Relaxed structures: CdSe

One point defect at a time was put into CdSe: Cd vacancy; Se vacancy. The perfect cell has 32 atoms. Its lattice was held, and the atoms relaxed.

A neutral Cd vacancy in CdSe (F-43m), 32-atom cell, spin-polarized, relaxed in PBEsol (SIESTA):
{"group": "I-43m", "cell": {"a": 12.205}, "sites": [["Cd", "6b", 0, 0, 0.5], ["Cd", "24g", 0.0055, 0.2441, 0.7559], ["Se", "8c", 0.1107, 0.1107, 0.8893], ["Se", "24g", 0.126, 0.3737, 0.6263]]}

A neutral Se vacancy in CdSe (F-43m), 32-atom cell, relaxed in PBEsol (SIESTA):
{"group": "Fmm2", "cell": {"a": 17.261, "b": 17.261, "c": 12.205}, "sites": [["Cd", "8c", 0, 0.0869, 0.1552], ["Cd", "8c", 0, 0.1289, 0.6265], ["Cd", "8d", 0.1201, 0, 0.3638], ["Cd", "8d", 0.1267, 0, 0.8771], ["Cd", "16e", 0.1205, 0.2468, 0.8745], ["Cd", "16e", 0.2484, 0.1265, 0.1193], ["Se", "4a", 0, 0, 0.7491], ["Se", "8b", 0.25, 0.25, 0.2516], ["Se", "8c", 0, 0.2376, 0.2415], ["Se", "8d", 0.2487, 0, 0.2455], ["Se", "16e", 0.1172, 0.1228, 0.0072], ["Se", "16e", 0.1232, 0.1238, 0.4947]]}
